Computed properties of HfTi2C3 (Immm)

HfTi2C3 was modelled from TiC (Fm-3m) by replacing 33.3% of the Ti by Hf in an ordered pattern.

How was it computed?
We optimised the atoms and lattice with plane-wave PBEsol in VASP, keeping the symmetry. For comparison we relaxed it with the machine-learned potential SevenNet-0.

Computing times, on virtual CPUs of a shared server
Method | k-points | One run
PBEsol (VASP) | 13×13×13 | 4.8 min on 1 CPU
SCAN (VASP) | 13×13×13 | 4.7 min on 4 CPUs
SevenNet-0 | n/a | under 1 s on 1 CPU
One run is the wall time to compute the 6-atom cell from scratch, at fixed geometry with those k-points, plus any analysis of its bands, orbitals and charges, which differs between methods.

The formation energy's elemental references include diamond-cubic C. The plasma energy is the unscreened one, from the bands' slopes on the Fermi surface, which was sampled on a fine grid of its own, and not on the k-mesh. It is not the plasmon's energy, which is shifted by transitions between bands. Among metals that have been measured, Drude fits to optical data mostly come within 10% of such values for simple and noble metals. They are up to about 40% lower for transition metals and their compounds, and lower still for strongly correlated ones. The mean over directions is a root mean square. Spin-orbit coupling can matter with Hf: in tests on metals with 5d elements, it lowered the plasma energy by 5% typically and 17% at most. The product ρλ of resistivity and mean free path follows from the Fermi surface alone, which was sampled on a fine grid of its own, and not on the k-mesh. It assumes one mean free path λ for all electrons, and gives neither ρ nor λ by itself. The smaller it is, the less resistivity a thin film's or wire's surfaces add. As a guide to real films it is rough: among metals that have been measured, fits to resistivity against thickness match it for some, and are larger for most, at times tenfold. The mean over directions is a harmonic one. Spin-orbit coupling can matter with Hf: in tests on W and Pt, it raised ρλ by 10 to 25%.

Where are the atoms?
The crystal is orthorhombic (Immm). Its primitive cell in extended XYZ format, in Å:
6
Lattice="-2.2048 0 -2.2048 0 -4.4206 0 -4.4039 2.2103 2.1992" pbc="T T T"
C 0 -2.21 0
C -2.247 0 0.042
C -4.362 -2.21 -0.047
Hf 0 0 0
Ti -2.206 -2.21 0.001
Ti -4.403 0 -0.007

What does the calculation predict?
Property | PBEsol | SevenNet-0
Formation energy (eV/atom) | −0.908 | −0.901
Volume per atom (Å³) | 10.73 | 11.07
Drude plasma energy (mean over directions), in eV | 3.50 | n/a
Resistivity times mean free path, ρλ (mean over directions), in 10⁻¹⁶ Ω m² | 24.9 | n/a

It has no band gap in PBEsol, and the states at the Fermi level are mainly C p and Ti d.

What is known of its stability?
At 0 K, SevenNet-0 finds no imaginary vibration in a supercell of 48 atoms. Its PBEsol energy of mixing from TiC and HfC in the Fm-3m structure is +49 meV/atom.